Relaxed structures: Cd

Films of Cd with (0001) faces were cut to different thicknesses. Each has the bulk's composition, and bare surfaces. The in-plane lattice was held at the bulk's, and all atoms relaxed.

Cd (P63/mmc), relaxed in PBEsol (GPAW):
{"group": "P6_3/mmc", "cell": {"a": 2.993, "c": 5.286}, "sites": [["Cd", "2d", "1/3", "2/3", 0.75]]}

The (0001) surface of Cd (P63/mmc), 7.9 Å film, relaxed in PBEsol (GPAW):
3
Lattice="2.9924 0 0 -1.4962 2.5915 0 0 0 18.2883" pbc="T T F"
Cd 0 1.728 6.416
Cd 1.496 0.864 9.144
Cd 0 1.728 11.872

The (0001) surface of Cd (P63/mmc), 7.9 Å film, relaxed in RPBE (VASP):
3
Lattice="3.0966 0 0 -1.5483 2.6817 0 0 0 18.2883" pbc="T T F"
Cd 0 1.788 6.09
Cd 1.548 0.894 9.144
Cd 0 1.788 12.199

The (0001) surface of Cd (P63/mmc), 10.6 Å film, relaxed in PBEsol (GPAW):
4
Lattice="2.9924 0 0 -1.4962 2.5915 0 0 0 20.9325" pbc="T T F"
Cd 0 1.728 6.499
Cd 1.496 0.864 9.174
Cd 0 1.728 11.759
Cd 1.496 0.864 14.433

The (0001) surface of Cd (P63/mmc), 10.6 Å film, relaxed in RPBE (VASP):
4
Lattice="3.0966 0 0 -1.5483 2.6817 0 0 0 20.9325" pbc="T T F"
Cd 0 1.788 6.185
Cd 1.548 0.894 9.086
Cd 0 1.788 11.846
Cd 1.548 0.894 14.748

The (0001) surface of Cd (P63/mmc), 13.2 Å film, relaxed in PBEsol (GPAW):
5
Lattice="2.9924 0 0 -1.4962 2.5915 0 0 0 23.5766" pbc="T T F"
Cd 0 1.728 6.479
Cd 1.496 0.864 9.179
Cd 0 1.728 11.788
Cd 1.496 0.864 14.398
Cd 0 1.728 17.098

The (0001) surface of Cd (P63/mmc), 13.2 Å film, relaxed in RPBE (VASP):
5
Lattice="3.0966 0 0 -1.5483 2.6817 0 0 0 23.5766" pbc="T T F"
Cd 0 1.788 6.098
Cd 1.548 0.894 8.998
Cd 0 1.788 11.788
Cd 1.548 0.894 14.579
Cd 0 1.788 17.478

The (0001) surface of Cd (P63/mmc), 15.9 Å film, relaxed in PBEsol (GPAW):
6
Lattice="2.9924 0 0 -1.4962 2.5915 0 0 0 26.2208" pbc="T T F"
Cd 0 1.728 6.478
Cd 1.496 0.864 9.191
Cd 0 1.728 11.804
Cd 1.496 0.864 14.417
Cd 0 1.728 17.03
Cd 1.496 0.864 19.743

The (0001) surface of Cd (P63/mmc), 15.9 Å film, relaxed in RPBE (VASP):
6
Lattice="3.0966 0 0 -1.5483 2.6817 0 0 0 26.2208" pbc="T T F"
Cd 0 1.788 5.829
Cd 1.548 0.894 8.806
Cd 0 1.788 11.674
Cd 1.548 0.894 14.547
Cd 0 1.788 17.415
Cd 1.548 0.894 20.392
